Relaxed structures: Sr2AuSb

Films of Sr2AuSb with (110) faces were cut to different thicknesses. Each has the bulk's composition, and bare surfaces. Indices refer to the conventional cell of the ordered crystal (Fm-3m). The in-plane lattice was held at the bulk's, and all atoms relaxed.

Sr2AuSb (Fm-3m), relaxed in HSE06:
{"group": "Fm-3m", "cell": {"a": 7.9}, "sites": [["Au", "4a", 0, 0, 0], ["Sb", "4b", 0, 0, 0.5], ["Sr", "8c", 0.25, 0.25, 0.25]]}

Sr2AuSb (Fm-3m), relaxed in r2SCAN+rVV10:
{"group": "Fm-3m", "cell": {"a": 7.829}, "sites": [["Au", "4a", 0, 0, 0], ["Sb", "4b", 0, 0, 0.5], ["Sr", "8c", 0.25, 0.25, 0.25]]}

The (110) surface of Sr2AuSb (Fm-3m), 5.5 Å film, relaxed in HSE06:
8
Lattice="5.5862 0 0 0 7.9 0 0 0 15.7449" pbc="T T F"
Sb 2.793 0 6.494
Sr 0 1.93 6.544
Sr 0 5.97 6.544
Au 2.793 3.95 6.653
Au 0 0 9.092
Sr 2.793 2.02 9.201
Sr 2.793 5.88 9.201
Sb 0 3.95 9.251

The (110) surface of Sr2AuSb (Fm-3m), 5.5 Å film, relaxed in PBEsol:
8
Lattice="5.4896 0 0 0 7.7635 0 0 0 15.7449" pbc="T T F"
Sb 2.745 0 6.495
Sr 0 1.93 6.536
Sr 0 5.834 6.536
Au 2.745 3.882 6.789
Au 0 0 8.956
Sr 2.745 1.952 9.209
Sb 0 3.882 9.25
Sr 2.745 5.812 9.209

The (110) surface of Sr2AuSb (Fm-3m), 5.5 Å film, relaxed in r2SCAN:
8
Lattice="5.574 0 0 0 7.8828 0 0 0 15.7449" pbc="T T F"
Sb 2.787 0 6.468
Sr 0 1.942 6.542
Sr 0 5.941 6.542
Au 2.787 3.941 6.715
Au 0 0 9.03
Sr 2.787 2 9.203
Sr 2.787 5.883 9.203
Sb 0 3.941 9.277

The (110) surface of Sr2AuSb (Fm-3m), 8.2 Å film, relaxed in HSE06:
12
Lattice="5.5862 0 0 0 7.9 0 0 0 18.4898" pbc="T T F"
Sb 2.793 0 6.411
Sr 0 1.919 6.515
Sr 0 5.981 6.515
Au 2.793 3.95 6.664
Au 0 0 9.245
Sr 2.793 1.941 9.245
Sb 0 3.95 9.245
Sr 2.793 5.959 9.245
Au 2.793 3.95 11.826
Sr 0 1.919 11.975
Sr 0 5.981 11.975
Sb 2.793 0 12.079

The (110) surface of Sr2AuSb (Fm-3m), 8.2 Å film, relaxed in PBEsol:
12
Lattice="5.4896 0 0 0 7.7635 0 0 0 18.4898" pbc="T T F"
Sb 2.745 0 6.424
Sr 0 1.906 6.545
Sr 0 5.858 6.545
Au 2.745 3.882 6.8
Au 0 0 9.245
Sr 2.745 1.886 9.245
Sb 0 3.882 9.245
Sr 2.745 5.878 9.245
Au 2.745 3.882 11.69
Sr 0 1.906 11.945
Sr 0 5.858 11.945
Sb 2.745 0 12.066

The (110) surface of Sr2AuSb (Fm-3m), 8.2 Å film, relaxed in r2SCAN:
12
Lattice="5.574 0 0 0 7.8828 0 0 0 18.4898" pbc="T T F"
Sb 2.787 0 6.394
Sr 0 1.923 6.519
Sr 0 5.96 6.519
Au 2.787 3.941 6.722
Au 0 0 9.245
Sr 2.787 1.927 9.245
Sb 0 3.941 9.245
Sr 2.787 5.956 9.245
Au 2.787 3.941 11.767
Sr 0 1.923 11.971
Sr 0 5.96 11.971
Sb 2.787 0 12.096

The (110) surface of Sr2AuSb (Fm-3m), 11.0 Å film, relaxed in HSE06:
16
Lattice="5.5862 0 0 0 7.9 0 0 0 21.2346" pbc="T T F"
Sb 2.793 0 6.412
Sr 0 1.918 6.485
Sr 0 5.982 6.485
Au 2.793 3.95 6.63
Au 0 0 9.175
Sr 2.793 1.959 9.218
Sb 0 3.95 9.187
Sr 2.793 5.941 9.218
Sb 2.793 0 12.048
Sr 0 1.991 12.016
Sr 0 5.909 12.016
Au 2.793 3.95 12.06
Au 0 0 14.605
Sr 2.793 2.032 14.749
Sr 2.793 5.868 14.749
Sb 0 3.95 14.823

The (110) surface of Sr2AuSb (Fm-3m), 11.0 Å film, relaxed in PBEsol:
16
Lattice="5.4896 0 0 0 7.7635 0 0 0 21.2346" pbc="T T F"
Sb 2.745 0 6.463
Sr 0 1.905 6.53
Sr 0 5.858 6.53
Au 2.745 3.882 6.792
Au 0 0 9.166
Sb 0 3.882 9.197
Sr 2.745 1.915 9.256
Sr 2.745 5.849 9.256
Sb 2.745 0 12.037
Sr 0 1.967 11.979
Sr 0 5.797 11.979
Au 2.745 3.882 12.068
Au 0 0 14.443
Sr 2.745 1.977 14.705
Sr 2.745 5.787 14.705
Sb 0 3.882 14.772

The (110) surface of Sr2AuSb (Fm-3m), 11.0 Å film, relaxed in r2SCAN:
16
Lattice="5.574 0 0 0 7.8828 0 0 0 21.2346" pbc="T T F"
Sb 2.787 0 6.396
Sr 0 1.922 6.493
Sr 0 5.961 6.493
Au 2.787 3.941 6.689
Au 0 0 9.168
Sr 2.787 1.949 9.221
Sb 0 3.941 9.194
Sr 2.787 5.934 9.221
Sb 2.787 0 12.041
Sr 0 1.992 12.014
Sr 0 5.891 12.014
Au 2.787 3.941 12.067
Au 0 0 14.546
Sr 2.787 2.02 14.742
Sr 2.787 5.863 14.742
Sb 0 3.941 14.838

The (110) surface of Sr2AuSb (Fm-3m), 13.7 Å film, relaxed in HSE06:
20
Lattice="5.5862 0 0 0 7.9 0 0 0 23.9795" pbc="T T F"
Sb 2.793 0 6.379
Sr 0 1.917 6.462
Sr 0 5.983 6.462
Au 2.793 3.95 6.597
Au 0 0 9.157
Sr 2.793 1.96 9.188
Sb 0 3.95 9.177
Sr 2.793 5.94 9.188
Sb 2.793 0 11.99
Sr 0 1.979 11.99
Au 2.793 3.95 11.99
Sr 0 5.921 11.99
Au 0 0 14.823
Sr 2.793 1.96 14.792
Sb 0 3.95 14.803
Sr 2.793 5.94 14.792
Au 2.793 3.95 17.383
Sr 0 1.917 17.517
Sr 0 5.983 17.517
Sb 2.793 0 17.601

The (110) surface of Sr2AuSb (Fm-3m), 13.7 Å film, relaxed in PBEsol:
20
Lattice="5.4896 0 0 0 7.7635 0 0 0 23.9795" pbc="T T F"
Sb 2.745 0 6.447
Sr 0 1.905 6.536
Sr 0 5.859 6.536
Au 2.745 3.882 6.776
Au 0 0 9.179
Sr 2.745 1.917 9.241
Sb 0 3.882 9.223
Sr 2.745 5.847 9.241
Sb 2.745 0 11.99
Sr 0 1.946 11.99
Au 2.745 3.882 11.99
Sr 0 5.818 11.99
Sr 2.745 1.917 14.738
Sr 2.745 5.847 14.738
Au 0 0 14.801
Sb 0 3.882 14.757
Au 2.745 3.882 17.203
Sr 0 1.905 17.443
Sr 0 5.859 17.443
Sb 2.745 0 17.532

The (110) surface of Sr2AuSb (Fm-3m), 13.7 Å film, relaxed in r2SCAN:
20
Lattice="5.574 0 0 0 7.8828 0 0 0 23.9795" pbc="T T F"
Sb 2.787 0 6.367
Sr 0 1.921 6.473
Sr 0 5.961 6.473
Au 2.787 3.941 6.658
Au 0 0 9.151
Sr 2.787 1.951 9.193
Sb 0 3.941 9.187
Sr 2.787 5.932 9.193
Sb 2.787 0 11.99
Sr 0 1.975 11.99
Au 2.787 3.941 11.99
Sr 0 5.908 11.99
Au 0 0 14.829
Sr 2.787 1.951 14.786
Sb 0 3.941 14.793
Sr 2.787 5.932 14.786
Au 2.787 3.941 17.321
Sr 0 1.921 17.507
Sr 0 5.961 17.507
Sb 2.787 0 17.612

The (110) surface of Sr2AuSb (Fm-3m), 13.7 Å film, relaxed in r2SCAN+rVV10:
20
Lattice="5.5359 0 0 0 7.829 0 0 0 23.9795" pbc="T T F"
Sb 2.768 0 6.395
Sr 0 1.915 6.49
Sr 0 5.914 6.49
Au 2.768 3.914 6.703
Au 0 0 9.174
Sr 2.768 1.935 9.213
Sb 0 3.914 9.203
Sr 2.768 5.894 9.213
Sb 2.768 0 11.99
Sr 0 1.962 11.99
Au 2.768 3.914 11.99
Sr 0 5.867 11.99
Au 0 0 14.806
Sr 2.768 1.935 14.766
Sb 0 3.914 14.777
Sr 2.768 5.894 14.766
Au 2.768 3.914 17.276
Sr 0 1.915 17.489
Sr 0 5.914 17.489
Sb 2.768 0 17.585
